Cs3LaLu2S6 (C2/m)

This crystal was built from CsLuS2 (R-3m) by replacing 33.3% of the Lu by La in an ordered pattern.

Structure relaxed by PBEsol in a DFT program. Also run on that structure: the hybrid HSE06. Relaxed separately: the machine-learned potential PET-OMat-S.

Computing times, on virtual CPUs of a shared Intel Xeon (Granite Rapids) server
Method | k-points | One run
PBEsol | 5×5×3 | 2.5 min on 1 CPU
r2SCAN | 5×5×3 | 84 s on 1 CPU
HSE06 | 3×3×2 | 5.9 min on 2 CPUs
PET-OMat-S | n/a | under 1 s on 1 CPU
One run is the wall time to compute the 12-atom cell from scratch, at fixed geometry with those k-points, plus any analysis of its bands, orbitals and charges, which differs between methods.

The HSE06 k-mesh misses a band edge, which was reached by a step of 0.32 eV along the PBEsol bands. The formation energy's elemental references include the S8 molecule.

data_Cs3LaLu2S6
_symmetry_space_group_name_H-M 'C2/m'
_symmetry_Int_Tables_number 12
_cell_length_a 7.037
_cell_length_b 12.186
_cell_length_c 8.261
_cell_angle_alpha 90
_cell_angle_beta 106.51
_cell_angle_gamma 90
loop_
_atom_site_label
_atom_site_fract_x
_atom_site_fract_y
_atom_site_fract_z
S1 0.2101 0 0.6823
S2 0.2633 0.1754 0.3164
Cs1 0 0 0
Cs2 0 0.3359 0
La1 0 0.5 0.5
Lu1 0 0.1668 0.5

Cs has 6 S at 3.36 to 3.48 Å; La has 6 S at 2.86 Å; Lu has 6 S at 2.71 Å.

Property | Method and value
Band gap (eV) | PBEsol gives 2.04, HSE06 gives 3.09
Formation energy (eV/atom) | PBEsol gives −1.870, PET-OMat-S gives −1.839
Volume per atom (Å³) | PBEsol gives 28.30, PET-OMat-S gives 29.76
Bulk modulus (GPa) | PBEsol gives 45, PET-OMat-S gives 40
Harmonic-mean hole mass (m_e) | PBEsol gives 0.63
Shear modulus (GPa) | PBEsol gives 26, PET-OMat-S gives 23

In PBEsol the gap is indirect; the valence edge is mainly S p; the conduction edge is mainly Lu d and La d.

At 0 K, PBEsol finds no imaginary vibration at the zone centre. Its PBEsol energy of mixing from CsLuS2 and CsLaS2 in the R-3m structure is +11 meV/atom.